Relaxed structures: Cd2HgZn5S8

One point defect at a time was put into Cd2HgZn5S8: Zn vacancy (site 1 of 5); Zn vacancy (site 4 of 5). The perfect cell has 32 atoms. Its lattice was held, and the atoms relaxed.

Cd2HgZn5S8 (P1), relaxed in r2SCAN:
32
Lattice="-7.3285 1.9593 0.0256 0 7.8373 0 -0.8886 -1.9593 -12.0869" pbc="T T T"
Hg -4.744 1.959 -11.508
Hg -4.744 5.877 -11.508
Zn -1.367 0 -11.07
Zn -1.367 3.919 -11.07
S -1.196 1.959 -9.759
S -1.196 5.878 -9.759
S -5.365 1.959 -9.031
S -5.365 5.878 -9.031
Zn -6.532 3.918 -8.464
Zn -6.532 7.837 -8.464
Cd -3.045 1.96 -8.037
Cd -3.045 5.878 -8.037
S -2.809 0 -6.499
S -2.809 3.919 -6.499
S -6.788 3.918 -6.103
S -6.788 7.837 -6.103
Zn -0.677 0 -5.527
Zn -0.677 3.918 -5.527
Zn -4.637 3.919 -5.04
Zn -4.637 7.837 -5.04
S -4.419 1.959 -3.74
S -4.419 5.878 -3.74
S -1.205 0 -3.252
S -1.205 3.918 -3.252
Zn -2.343 1.959 -2.617
Zn -2.343 5.878 -2.617
Cd -6.305 1.96 -2.063
Cd -6.305 5.879 -2.063
S -6.127 3.919 -0.528
S -6.127 7.838 -0.528
S -2.457 1.959 -0.251
S -2.457 5.877 -0.251

Cd2HgZn5S8 (P1), relaxed in PBEsol:
32
Lattice="-7.2722 1.9459 0.0206 0 7.7835 0 -0.8897 -1.9459 -11.9941" pbc="T T T"
Hg -4.717 1.945 -11.427
Hg -4.717 5.837 -11.427
Zn -1.366 0 -10.981
Zn -1.366 3.892 -10.981
S -1.193 1.946 -9.682
S -1.193 5.838 -9.682
S -5.324 1.946 -8.971
S -5.324 5.837 -8.971
Zn -6.484 3.891 -8.405
Zn -6.484 7.783 -8.405
Cd -3.028 1.946 -7.976
Cd -3.028 5.838 -7.976
S -2.791 0 -6.453
S -2.791 3.892 -6.453
S -6.737 3.891 -6.061
S -6.737 7.783 -6.061
Zn -0.671 0 -5.486
Zn -0.671 3.891 -5.486
Zn -4.608 3.892 -5.003
Zn -4.608 7.784 -5.003
S -4.39 1.946 -3.712
S -4.39 5.838 -3.712
S -1.199 0 -3.225
S -1.199 3.891 -3.225
Zn -2.329 1.946 -2.594
Zn -2.329 5.837 -2.594
Cd -6.262 1.947 -2.051
Cd -6.262 5.839 -2.051
S -6.079 3.893 -0.532
S -6.079 7.784 -0.532
S -2.443 1.945 -0.246
S -2.443 5.837 -0.246

Cd2HgZn5S8 (P1), relaxed in r2SCAN+SOC:
32
Lattice="-7.3234 1.9586 0.0231 0 7.8344 0 -0.8921 -1.9586 -12.0786" pbc="T T T"
Hg -4.747 1.958 -11.505
Hg -4.747 5.875 -11.505
Zn -1.372 0 -11.062
Zn -1.372 3.917 -11.062
S -1.198 1.959 -9.753
S -1.198 5.876 -9.753
S -5.361 1.958 -9.034
S -5.361 5.876 -9.034
Zn -6.527 3.917 -8.464
Zn -6.527 7.834 -8.464
Cd -3.046 1.959 -8.033
Cd -3.046 5.876 -8.033
S -2.809 0 -6.496
S -2.809 3.918 -6.496
S -6.784 3.917 -6.103
S -6.784 7.834 -6.103
Zn -0.677 0 -5.523
Zn -0.677 3.917 -5.523
Zn -4.636 3.917 -5.038
Zn -4.636 7.835 -5.038
S -4.417 1.959 -3.738
S -4.417 5.876 -3.738
S -1.205 0 -3.247
S -1.205 3.917 -3.247
Zn -2.344 1.958 -2.612
Zn -2.344 5.876 -2.612
Cd -6.301 1.959 -2.061
Cd -6.301 5.876 -2.061
S -6.12 3.918 -0.528
S -6.12 7.835 -0.528
S -2.463 1.958 -0.246
S -2.463 5.875 -0.246

A neutral Zn vacancy (site 1 of 5) in Cd2HgZn5S8 (P1), 32-atom cell, relaxed in r2SCAN:
31
Lattice="-7.3285 1.9593 0.0256 0 7.8373 0 -0.8886 -1.9593 -12.0869" pbc="T T T"
Hg -4.698 2.049 -11.57
Hg -4.695 5.788 -11.56
Zn -1.372 0.004 -11.075
Zn -1.381 3.92 -11.03
S -1.184 1.949 -9.743
S -1.189 5.893 -9.741
S -5.349 1.955 -9.061
S -5.357 5.883 -9.052
Zn -6.509 3.913 -8.464
Zn -6.521 7.843 -8.455
Cd -3.049 1.955 -8.028
Cd -3.051 5.876 -8.02
S -2.823 0.001 -6.487
S -2.825 3.912 -6.489
S -6.806 3.914 -6.125
S -6.81 7.84 -6.108
Zn -0.695 0.006 -5.473
Zn -0.691 3.91 -5.479
Zn -4.668 3.949 -5.012
Zn -4.657 7.791 -5.009
S -4.422 1.953 -3.74
S -4.453 5.866 -3.746
S -1.215 0.002 -3.238
S -1.234 3.939 -3.243
Zn -2.283 1.962 -2.678
Cd -6.34 1.95 -2.081
Cd -6.334 5.891 -2.111
S -6.117 3.927 -0.526
S -6.112 7.833 -0.503
S -2.47 1.962 -0.257
S -2.382 5.881 -0.261

A neutral Zn vacancy (site 1 of 5) in Cd2HgZn5S8 (P1), 32-atom cell, relaxed in PBEsol:
31
Lattice="-7.2722 1.9459 0.0206 0 7.7835 0 -0.8897 -1.9459 -11.9941" pbc="T T T"
Hg -4.667 2.038 -11.487
Hg -4.666 5.747 -11.475
Zn -1.372 0.005 -10.992
Zn -1.392 3.893 -10.956
S -1.184 1.939 -9.669
S -1.188 5.85 -9.669
S -5.309 1.943 -9.004
S -5.314 5.84 -8.992
Zn -6.465 3.886 -8.401
Zn -6.474 7.788 -8.396
Cd -3.032 1.941 -7.965
Cd -3.03 5.836 -7.958
S -2.802 0.001 -6.437
S -2.807 3.885 -6.44
S -6.757 3.888 -6.073
S -6.758 7.785 -6.062
Zn -0.688 0.005 -5.419
Zn -0.688 3.884 -5.427
Zn -4.638 3.925 -4.969
Zn -4.627 7.733 -4.968
S -4.388 1.939 -3.711
S -4.392 5.825 -3.701
S -1.226 -0.029 -3.196
S -1.244 3.942 -3.203
Zn -2.255 1.95 -2.657
Cd -6.297 1.939 -2.072
Cd -6.29 5.849 -2.114
S -6.068 3.904 -0.535
S -6.064 7.775 -0.511
S -2.459 1.949 -0.256
S -2.368 5.842 -0.299

A neutral Zn vacancy (site 1 of 5) in Cd2HgZn5S8 (P1), 32-atom cell, relaxed in r2SCAN+SOC:
31
Lattice="-7.3234 1.9586 0.0231 0 7.8344 0 -0.8921 -1.9586 -12.0786" pbc="T T T"
Hg -4.703 2.042 -11.567
Hg -4.701 5.793 -11.555
Zn -1.377 0.004 -11.066
Zn -1.386 3.919 -11.021
S -1.186 1.948 -9.737
S -1.191 5.891 -9.735
S -5.346 1.954 -9.065
S -5.354 5.88 -9.054
Zn -6.505 3.91 -8.464
Zn -6.517 7.839 -8.454
Cd -3.05 1.955 -8.023
Cd -3.052 5.874 -8.015
S -2.822 0.001 -6.485
S -2.823 3.91 -6.487
S -6.8 3.912 -6.124
S -6.806 7.837 -6.107
Zn -0.695 0.006 -5.469
Zn -0.691 3.908 -5.475
Zn -4.665 3.949 -5.009
Zn -4.654 7.789 -5.007
S -4.42 1.953 -3.738
S -4.447 5.865 -3.744
S -1.217 0 -3.234
S -1.232 3.938 -3.238
Zn -2.284 1.962 -2.676
Cd -6.338 1.95 -2.082
Cd -6.327 5.889 -2.112
S -6.11 3.926 -0.526
S -6.106 7.831 -0.502
S -2.476 1.961 -0.253
S -2.395 5.879 -0.247

A neutral Zn vacancy (site 4 of 5) in Cd2HgZn5S8 (P1), 32-atom cell, relaxed in r2SCAN:
31
Lattice="-7.3285 1.9593 0.0256 0 7.8373 0 -0.8886 -1.9593 -12.0869" pbc="T T T"
Hg -4.759 1.956 -11.373
Hg -4.768 5.862 -11.388
Zn -1.391 -0.038 -11.08
Zn -1.4 3.958 -11.076
S -1.202 1.96 -9.79
S -1.229 5.877 -9.818
S -5.375 1.961 -8.999
S -5.365 5.896 -9.002
Zn -6.493 3.931 -8.511
Cd -3.06 1.961 -8.05
Cd -3.015 5.88 -8.081
S -2.79 -0.002 -6.494
S -2.789 3.927 -6.502
S -6.789 3.921 -6.117
S -6.764 7.84 -6.02
Zn -0.638 -0.038 -5.541
Zn -0.633 3.958 -5.544
Zn -4.643 3.922 -5.075
Zn -4.661 7.837 -5.06
S -4.409 1.97 -3.75
S -4.397 5.87 -3.752
S -1.203 0.004 -3.239
S -1.193 3.905 -3.246
Zn -2.353 1.96 -2.624
Zn -2.333 5.866 -2.633
Cd -6.288 1.959 -2.068
Cd -6.28 5.875 -2.078
S -6.122 3.921 -0.532
S -6.131 7.83 -0.536
S -2.519 1.962 -0.261
S -2.515 5.869 -0.271

A neutral Zn vacancy (site 4 of 5) in Cd2HgZn5S8 (P1), 32-atom cell, relaxed in PBEsol:
31
Lattice="-7.2722 1.9459 0.0206 0 7.7835 0 -0.8897 -1.9459 -11.9941" pbc="T T T"
Hg -4.728 1.945 -11.294
Hg -4.744 5.821 -11.307
Zn -1.391 -0.043 -10.983
Zn -1.399 3.935 -10.978
S -1.197 1.946 -9.709
S -1.196 5.836 -9.716
S -5.349 1.923 -8.931
S -5.344 5.885 -8.933
Zn -6.432 3.905 -8.456
Cd -3.049 1.948 -7.992
Cd -3.011 5.841 -8.032
S -2.773 -0.005 -6.45
S -2.773 3.903 -6.461
S -6.74 3.895 -6.078
S -6.708 7.786 -6.021
Zn -0.631 -0.043 -5.506
Zn -0.628 3.937 -5.508
Zn -4.614 3.896 -5.038
Zn -4.636 7.783 -5.026
S -4.379 1.955 -3.723
S -4.369 5.831 -3.723
S -1.192 0.002 -3.216
S -1.184 3.88 -3.223
Zn -2.336 1.944 -2.599
Zn -2.317 5.827 -2.607
Cd -6.243 1.945 -2.054
Cd -6.238 5.833 -2.063
S -6.072 3.893 -0.529
S -6.084 7.775 -0.534
S -2.501 1.944 -0.251
S -2.497 5.831 -0.259

A neutral Zn vacancy (site 4 of 5) in Cd2HgZn5S8 (P1), 32-atom cell, relaxed in r2SCAN+SOC:
31
Lattice="-7.3234 1.9586 0.0231 0 7.8344 0 -0.8921 -1.9586 -12.0786" pbc="T T T"
Hg -4.756 1.956 -11.376
Hg -4.767 5.861 -11.385
Zn -1.393 -0.04 -11.069
Zn -1.402 3.958 -11.065
S -1.208 1.959 -9.783
S -1.225 5.875 -9.809
S -5.371 1.966 -9.01
S -5.36 5.888 -9.007
Zn -6.497 3.93 -8.511
Cd -3.014 5.876 -8.078
Cd -3.064 1.959 -8.045
S -2.792 -0.004 -6.492
S -2.79 3.925 -6.499
S -6.787 3.919 -6.117
S -6.762 7.836 -6.018
Zn -0.641 -0.038 -5.538
Zn -0.635 3.957 -5.54
Zn -4.642 3.921 -5.072
Zn -4.66 7.833 -5.058
S -4.408 1.969 -3.749
S -4.397 5.867 -3.75
S -1.203 0.005 -3.234
S -1.194 3.905 -3.24
Zn -2.355 1.96 -2.622
Zn -2.333 5.866 -2.631
Cd -6.284 1.958 -2.064
Cd -6.276 5.873 -2.075
S -6.112 3.92 -0.53
S -6.121 7.828 -0.533
S -2.523 1.96 -0.257
S -2.519 5.869 -0.267
